Relaxed structures: MoReS2Te2

In MoReS2Te2, one Re atom in 6 (site 1 of 2) was replaced by Nb or Bi. All runs used one cell of 36 atoms, in which the atoms and the lattice relaxed.

MoReS2Te2 (P3m1), relaxed in r2SCAN+D3(BJ):
{"group": "P3m1", "cell": {"a": 3.318, "c": 26.516}, "sites": [["Mo", "1a", 0, 0, 0.1222], ["Mo", "1a", 0, 0, 0.6203], ["Re", "1b", "1/3", "2/3", 0.3741], ["Re", "1b", "1/3", "2/3", 0.8982], ["S", "1a", 0, 0, 0.4264], ["S", "1a", 0, 0, 0.9506], ["S", "1b", "1/3", "2/3", 0.0654], ["S", "1b", "1/3", "2/3", 0.179], ["Te", "1a", 0, 0, 0.2996], ["Te", "1a", 0, 0, 0.8237], ["Te", "1b", "1/3", "2/3", 0.5493], ["Te", "1b", "1/3", "2/3", 0.6912]]}

MoReS2Te2 (P3m1), relaxed in rVV10:
{"group": "P3m1", "cell": {"a": 3.374, "c": 26.77}, "sites": [["Mo", "1a", 0, 0, 0.1219], ["Mo", "1a", 0, 0, 0.6199], ["Re", "1b", "1/3", "2/3", 0.3741], ["Re", "1b", "1/3", "2/3", 0.8995], ["S", "1a", 0, 0, 0.4266], ["S", "1a", 0, 0, 0.9521], ["S", "1b", "1/3", "2/3", 0.0649], ["S", "1b", "1/3", "2/3", 0.179], ["Te", "1a", 0, 0, 0.2984], ["Te", "1a", 0, 0, 0.8238], ["Te", "1b", "1/3", "2/3", 0.5483], ["Te", "1b", "1/3", "2/3", 0.6914]]}

Nb substituting for Re (site 1 of 2) in MoReS2Te2 (P3m1), 1 in 6, relaxed in r2SCAN+D3(BJ):
{"group": "P31m", "cell": {"a": 5.786, "c": 26.406}, "sites": [["Mo", "3c", 0, 0.333, 0.6209], ["Mo", "3c", 0, 0.3334, 0.1222], ["Nb", "1a", 0, 0, 0.3724], ["Re", "1a", 0, 0, 0.8981], ["Re", "2b", "1/3", "2/3", 0.372], ["Re", "2b", "1/3", "2/3", 0.8981], ["S", "1a", 0, 0, 0.0655], ["S", "1a", 0, 0, 0.179], ["S", "2b", "1/3", "2/3", 0.0654], ["S", "2b", "1/3", "2/3", 0.1787], ["S", "3c", 0, 0.3333, 0.9502], ["S", "3c", 0, 0.3455, 0.427], ["Te", "1a", 0, 0, 0.5498], ["Te", "1a", 0, 0, 0.6918], ["Te", "2b", "1/3", "2/3", 0.55], ["Te", "2b", "1/3", "2/3", 0.6917], ["Te", "3c", 0, 0.3334, 0.8242], ["Te", "3c", 0, 0.3425, 0.2995]]}

Nb substituting for Re (site 1 of 2) in MoReS2Te2 (P3m1), 1 in 6, relaxed in rVV10:
{"group": "P31m", "cell": {"a": 5.882, "c": 26.639}, "sites": [["Mo", "3c", 0, 0.6666, 0.8779], ["Mo", "3c", 0, 0.6671, 0.3796], ["Nb", "1a", 0, 0, 0.6277], ["Re", "1a", 0, 0, 0.1007], ["Re", "2b", "1/3", "2/3", 0.1007], ["Re", "2b", "1/3", "2/3", 0.6284], ["S", "1a", 0, 0, 0.8209], ["S", "1a", 0, 0, 0.9349], ["S", "2b", "1/3", "2/3", 0.8211], ["S", "2b", "1/3", "2/3", 0.935], ["S", "3c", 0, 0.6545, 0.573], ["S", "3c", 0, 0.6667, 0.0482], ["Te", "1a", 0, 0, 0.308], ["Te", "1a", 0, 0, 0.4513], ["Te", "2b", "1/3", "2/3", 0.3081], ["Te", "2b", "1/3", "2/3", 0.4511], ["Te", "3c", 0, 0.6593, 0.7015], ["Te", "3c", 0, 0.6667, 0.1758]]}

Bi substituting for Re (site 1 of 2) in MoReS2Te2 (P3m1), 1 in 6, relaxed in r2SCAN+D3(BJ):
{"group": "P31m", "cell": {"a": 5.916, "c": 26.155}, "sites": [["Bi", "1a", 0, 0, 0.6163], ["Mo", "3c", 0, 0.6669, 0.8812], ["Mo", "3c", 0, 0.6684, 0.3769], ["Re", "1a", 0, 0, 0.1049], ["Re", "2b", "1/3", "2/3", 0.1048], ["Re", "2b", "1/3", "2/3", 0.626], ["S", "1a", 0, 0, 0.8244], ["S", "1a", 0, 0, 0.9377], ["S", "2b", "1/3", "2/3", 0.8247], ["S", "2b", "1/3", "2/3", 0.9377], ["S", "3c", 0, 0.6015, 0.5685], ["S", "3c", 0, 0.6667, 0.0535], ["Te", "1a", 0, 0, 0.3064], ["Te", "1a", 0, 0, 0.4481], ["Te", "2b", "1/3", "2/3", 0.3069], ["Te", "2b", "1/3", "2/3", 0.4471], ["Te", "3c", 0, 0.6355, 0.7007], ["Te", "3c", 0, 0.6666, 0.1752]]}

Bi substituting for Re (site 1 of 2) in MoReS2Te2 (P3m1), 1 in 6, relaxed in rVV10:
{"group": "P31m", "cell": {"a": 6.005, "c": 26.4}, "sites": [["Bi", "1a", 0, 0, 0.6159], ["Mo", "3c", 0, 0.6669, 0.8812], ["Mo", "3c", 0, 0.6688, 0.3771], ["Re", "1a", 0, 0, 0.1035], ["Re", "2b", "1/3", "2/3", 0.1035], ["Re", "2b", "1/3", "2/3", 0.6269], ["S", "1a", 0, 0, 0.8242], ["S", "1a", 0, 0, 0.938], ["S", "2b", "1/3", "2/3", 0.8245], ["S", "2b", "1/3", "2/3", 0.938], ["S", "3c", 0, 0.5983, 0.5685], ["S", "3c", 0, 0.6667, 0.0517], ["Te", "1a", 0, 0, 0.3058], ["Te", "1a", 0, 0, 0.4491], ["Te", "2b", "1/3", "2/3", 0.3064], ["Te", "2b", "1/3", "2/3", 0.4479], ["Te", "3c", 0, 0.6385, 0.7023], ["Te", "3c", 0, 0.6666, 0.1755]]}
